Tetragonal Mg3InN3 from first principles

This crystal was derived from Mg3BN3 (P63/mmc) by relaxing it anew from a structure of space group Pmmm, then replacing B by In.

Our DFT code relaxed the cell in r2SCAN, with our DFT code's soft PAW datasets, plane waves to 500 eV, Gaussian smearing of 0.1 eV. A copy was also relaxed with the hybrid HSE06 (our DFT code), PBEsol (our DFT code) and the machine-learned potential SevenNet-0.

Computing times, on virtual CPUs of a shared AMD EPYC server
Method | k-points | One run
r2SCAN (our DFT code) | 12×12×5 | 37 s on 1 CPU
r2SCAN (VASP) | 12×12×5 | not given
PBEsol (our DFT code) | 12×12×5 | 21 s on 1 CPU
TASK (VASP) | 12×12×5 | not given
TPSS (VASP) | 12×12×5 | not given
HSE06 (our DFT code) | 11×11×5 | 32 s on 6 CPUs
HISS (our DFT code) | 11×11×5 | 28 s on 6 CPUs
SevenNet-0 | n/a | under 1 s on 1 CPU
One run is the wall time to compute the 7-atom cell from scratch, at fixed geometry with those k-points, plus any analysis of its bands, orbitals and charges, which differs between methods.

HSE06 tends to make a metal's bands too wide and its moments too large, so a GGA is often nearer to measurement. The density of states is a broadened average over interpolated bands, and can be 20% or more from the value at the Fermi level itself.

data_Mg3InN3
_symmetry_space_group_name_H-M 'P4/mmm'
_symmetry_Int_Tables_number 123
_cell_length_a 3.112
_cell_length_b 3.112
_cell_length_c 9.026
_cell_angle_alpha 90
_cell_angle_beta 90
_cell_angle_gamma 90
loop_
_atom_site_label
_atom_site_fract_x
_atom_site_fract_y
_atom_site_fract_z
In1 0 0 0.5
N1 0.5 0.5 0
N2 0 0 0.2751
Mg1 0 0 0
Mg2 0.5 0.5 0.2299

Property | r2SCAN | HSE06 | PBEsol | SevenNet-0
Formation energy (eV/atom) | −0.414 | −0.217 | −0.351 | −0.333
Volume per atom (Å³) | 12.49 | 12.56 | 12.45 | 12.80
Bulk modulus (GPa) | n/a | n/a | 106 | 118
Density of states at E_F (states/eV per atom) | 0.37 | 0.31 | 0.40 | n/a
Shear modulus (GPa) | n/a | n/a | 52 | 43
Debye temperature from elasticity (K) | n/a | n/a | 494 | 454

It has no band gap in r2SCAN, and the states at the Fermi level are mainly N p. It has none in HSE06 or HISS either. In VASP, r2SCAN gives a formation energy of −0.462 eV/atom. Local-orbital LDA in the program SIESTA disagrees on the formation energy, giving −0.722 eV/atom.

At 0 K, r2SCAN finds no imaginary vibration at the zone centre, though SevenNet-0 finds it unstable, with imaginary vibration in a supercell of 28 atoms (down to 72i cm⁻¹).